Relaxed structures: Nb2GaC

In Nb2GaC, one Ga atom in 8 was replaced by Li or As. All runs used one cell of 32 atoms, in which the atoms and the lattice relaxed.

Li substituting for Ga in Nb2GaC (P63/mmc), 1 in 8, relaxed in r2SCAN:
{"group": "P-6m2", "cell": {"a": 6.273, "c": 13.628}, "sites": [["C", "2h", "1/3", "2/3", 0.2496], ["C", "6n", 0.3359, 0.1679, 0.2511], ["Ga", "1f", "2/3", "1/3", 0.5], ["Ga", "3j", 0.0096, 0.5048, 0], ["Ga", "3k", 0.1646, 0.3292, 0.5], ["Li", "1a", 0, 0, 0], ["Nb", "2g", 0, 0, 0.3404], ["Nb", "2i", "2/3", "1/3", 0.1599], ["Nb", "6n", 0.1661, 0.3323, 0.1634], ["Nb", "6n", 0.5003, 0.0007, 0.3411]]}

Li substituting for Ga in Nb2GaC (P63/mmc), 1 in 8, relaxed in PBEsol:
{"group": "P-6m2", "cell": {"a": 6.233, "c": 13.542}, "sites": [["C", "2h", "1/3", "2/3", 0.2496], ["C", "6n", 0.3354, 0.1677, 0.251], ["Ga", "1f", "2/3", "1/3", 0.5], ["Ga", "3j", 0.0074, 0.5037, 0], ["Ga", "3k", 0.1649, 0.3299, 0.5], ["Li", "1a", 0, 0, 0], ["Nb", "2g", 0, 0, 0.3401], ["Nb", "2i", "2/3", "1/3", 0.1604], ["Nb", "6n", 0.1663, 0.3327, 0.1634], ["Nb", "6n", 0.5003, 0.0007, 0.3408]]}

Li substituting for Ga in Nb2GaC (P63/mmc), 1 in 8, relaxed in r2SCAN+SOC:
{"group": "P-6m2", "cell": {"a": 6.273, "c": 13.626}, "sites": [["C", "2h", "1/3", "2/3", 0.2495], ["C", "6n", 0.3358, 0.1679, 0.2511], ["Ga", "1f", "2/3", "1/3", 0.5], ["Ga", "3j", 0.0096, 0.5048, 0], ["Ga", "3k", 0.1646, 0.3293, 0.5], ["Li", "1a", 0, 0, 0], ["Nb", "2g", 0, 0, 0.3404], ["Nb", "2i", "2/3", "1/3", 0.1598], ["Nb", "6n", 0.1661, 0.3323, 0.1634], ["Nb", "6n", 0.5003, 0.0007, 0.3411]]}

Li substituting for Ga in Nb2GaC (P63/mmc), 1 in 8, relaxed in HSE06:
{"group": "P-6m2", "cell": {"a": 6.239, "c": 13.629}, "sites": [["C", "2h", "1/3", "2/3", 0.2495], ["C", "6n", 0.3357, 0.1678, 0.251], ["Ga", "1f", "2/3", "1/3", 0.5], ["Ga", "3j", 0.0081, 0.504, 0], ["Ga", "3k", 0.1645, 0.3291, 0.5], ["Li", "1a", 0, 0, 0], ["Nb", "2g", 0, 0, 0.3395], ["Nb", "2i", "2/3", "1/3", 0.161], ["Nb", "6n", 0.1661, 0.3322, 0.1642], ["Nb", "6n", 0.5003, 0.0007, 0.3402]]}

As substituting for Ga in Nb2GaC (P63/mmc), 1 in 8, relaxed in r2SCAN:
{"group": "P-6m2", "cell": {"a": 6.329, "c": 13.319}, "sites": [["As", "1a", 0, 0, 0], ["C", "2h", "1/3", "2/3", 0.2467], ["C", "6n", 0.331, 0.1655, 0.2489], ["Ga", "1f", "2/3", "1/3", 0.5], ["Ga", "3j", 0.5072, 0.0145, 0], ["Ga", "3k", 0.1679, 0.3358, 0.5], ["Nb", "2g", 0, 0, 0.3393], ["Nb", "2i", "2/3", "1/3", 0.1605], ["Nb", "6n", 0.0006, 0.5003, 0.3381], ["Nb", "6n", 0.1649, 0.3297, 0.1566]]}

As substituting for Ga in Nb2GaC (P63/mmc), 1 in 8, relaxed in PBEsol:
{"group": "P-6m2", "cell": {"a": 6.275, "c": 13.283}, "sites": [["As", "1a", 0, 0, 0], ["C", "2h", "1/3", "2/3", 0.2469], ["C", "6n", 0.3316, 0.1658, 0.249], ["Ga", "1f", "2/3", "1/3", 0.5], ["Ga", "3j", 0.5063, 0.0126, 0], ["Ga", "3k", 0.1676, 0.3353, 0.5], ["Nb", "2g", 0, 0, 0.3391], ["Nb", "2i", "2/3", "1/3", 0.1605], ["Nb", "6n", 0.0006, 0.5003, 0.3381], ["Nb", "6n", 0.1649, 0.3298, 0.1571]]}

As substituting for Ga in Nb2GaC (P63/mmc), 1 in 8, relaxed in r2SCAN+SOC:
{"group": "P-6m2", "cell": {"a": 6.33, "c": 13.316}, "sites": [["As", "1a", 0, 0, 0], ["C", "2h", "1/3", "2/3", 0.2467], ["C", "6n", 0.3309, 0.1654, 0.2488], ["Ga", "1f", "2/3", "1/3", 0.5], ["Ga", "3j", 0.5074, 0.0148, 0], ["Ga", "3k", 0.1679, 0.3358, 0.5], ["Nb", "2g", 0, 0, 0.3393], ["Nb", "2i", "2/3", "1/3", 0.1606], ["Nb", "6n", 0.0006, 0.5003, 0.3381], ["Nb", "6n", 0.1649, 0.3298, 0.1565]]}

As substituting for Ga in Nb2GaC (P63/mmc), 1 in 8, relaxed in HSE06:
{"group": "P-6m2", "cell": {"a": 6.293, "c": 13.321}, "sites": [["As", "1a", 0, 0, 0], ["C", "2h", "1/3", "2/3", 0.2465], ["C", "6n", 0.3305, 0.1652, 0.2488], ["Ga", "1f", "2/3", "1/3", 0.5], ["Ga", "3j", 0.5073, 0.0146, 0], ["Ga", "3k", 0.1684, 0.3367, 0.5], ["Nb", "2g", 0, 0, 0.3386], ["Nb", "2i", "2/3", "1/3", 0.1615], ["Nb", "6n", 0.0006, 0.5003, 0.3369], ["Nb", "6n", 0.1646, 0.3292, 0.1576]]}
